Relaxed structures: ZrInSn

Films of ZrInSn with (001) faces were cut to different thicknesses. Each has the bulk's composition, and bare surfaces. Indices refer to the conventional cell of the ordered crystal (Cmcm). On the tetragonal axes of the simpler crystal in which Zr and Sn aren't told apart, (001) is of the type {110}. The in-plane lattice was held at the bulk's, and all atoms relaxed.

The (001) surface of ZrInSn (Cmcm), 4.2 Å film, relaxed in r2SCAN:
6
Lattice="8.055 0.008 0 -1.0836 4.0271 0 0 0 15.0828" pbc="T T F"
Sn 6.712 1.806 6.312
Zr 1.214 0.327 6.596
In 2.707 2.888 6.763
In 4.264 1.147 8.32
Zr 5.758 3.709 8.487
Sn 0.259 2.229 8.77

The (001) surface of ZrInSn (Cmcm), 4.2 Å film, relaxed in PBEsol:
6
Lattice="7.9591 0.0007 0 -1.0743 3.9926 0 0 0 15.0828" pbc="T T F"
Sn 6.599 1.776 6.333
Zr 1.196 0.322 6.596
In 2.725 2.874 6.7
In 4.16 1.119 8.383
Zr 5.689 3.672 8.486
Sn 0.286 2.218 8.75

The (001) surface of ZrInSn (Cmcm), 6.2 Å film, relaxed in r2SCAN:
9
Lattice="8.055 0.008 0 -1.0836 4.0271 0 0 0 17.1655" pbc="T T F"
Sn 6.667 1.794 6.399
In 3.02 2.972 6.441
Zr 1.234 0.332 6.574
In 3.879 1.044 8.583
Sn 0.564 2.311 8.583
Zr 5.718 3.698 8.583
Zr 1.234 0.332 10.591
In 3.02 2.972 10.724
Sn 6.667 1.794 10.766

The (001) surface of ZrInSn (Cmcm), 6.2 Å film, relaxed in PBEsol:
9
Lattice="7.9591 0.0007 0 -1.0743 3.9926 0 0 0 17.1655" pbc="T T F"
Sn 6.558 1.765 6.41
In 3 2.948 6.446
Zr 1.22 0.328 6.589
In 3.837 1.032 8.583
Sn 0.564 2.293 8.583
Zr 5.65 3.661 8.583
Zr 1.22 0.328 10.577
In 3 2.948 10.72
Sn 6.558 1.765 10.755

The (001) surface of ZrInSn (Cmcm), 8.3 Å film, relaxed in r2SCAN:
12
Lattice="8.055 0.008 0 -1.0836 4.0271 0 0 0 19.2483" pbc="T T F"
Sn 6.76 1.819 6.381
In 3.019 2.972 6.363
Zr 1.306 0.351 6.577
In 3.798 1.022 8.484
Zr 5.667 3.684 8.485
Sn 0.59 2.318 8.638
Sn 6.382 1.717 10.61
Zr 1.305 0.351 10.763
In 3.173 3.013 10.764
Zr 5.666 3.684 12.671
In 3.953 1.064 12.885
Sn 0.211 2.216 12.868

The (001) surface of ZrInSn (Cmcm), 8.3 Å film, relaxed in PBEsol:
12
Lattice="7.9591 0.0007 0 -1.0743 3.9926 0 0 0 19.2483" pbc="T T F"
Sn 6.638 1.786 6.397
In 3.004 2.949 6.378
Zr 1.275 0.343 6.604
In 3.75 1.009 8.505
Zr 5.602 3.648 8.514
Sn 0.582 2.297 8.637
Sn 6.303 1.696 10.611
Zr 1.282 0.345 10.734
In 3.135 2.984 10.744
Zr 5.609 3.65 12.645
In 3.881 1.044 12.871
Sn 0.247 2.207 12.851

The (001) surface of ZrInSn (Cmcm), 10.4 Å film, relaxed in r2SCAN:
15
Lattice="8.055 0.008 0 -1.0836 4.0271 0 0 0 21.331" pbc="T T F"
In 2.984 2.962 6.324
Sn 6.681 1.798 6.387
Zr 1.253 0.337 6.569
In 3.794 1.021 8.424
Zr 5.663 3.683 8.54
Sn 0.556 2.309 8.597
Zr 1.352 0.364 10.666
Sn 6.434 1.731 10.666
In 3.269 3.039 10.666
Sn 0.556 2.309 12.734
Zr 5.663 3.683 12.791
In 3.794 1.021 12.907
Zr 1.253 0.337 14.762
Sn 6.681 1.798 14.944
In 2.984 2.962 15.007

The (001) surface of ZrInSn (Cmcm), 10.4 Å film, relaxed in PBEsol:
15
Lattice="7.9591 0.0007 0 -1.0743 3.9926 0 0 0 21.331" pbc="T T F"
In 2.97 2.94 6.344
Sn 6.569 1.768 6.414
Zr 1.237 0.333 6.598
In 3.751 1.009 8.448
Sn 0.555 2.29 8.608
Zr 5.597 3.647 8.564
Zr 1.332 0.358 10.666
Sn 6.349 1.708 10.666
In 3.221 3.008 10.666
Sn 0.555 2.29 12.723
Zr 5.597 3.647 12.767
In 3.751 1.009 12.883
Zr 1.237 0.333 14.733
Sn 6.569 1.768 14.918
In 2.97 2.94 14.987
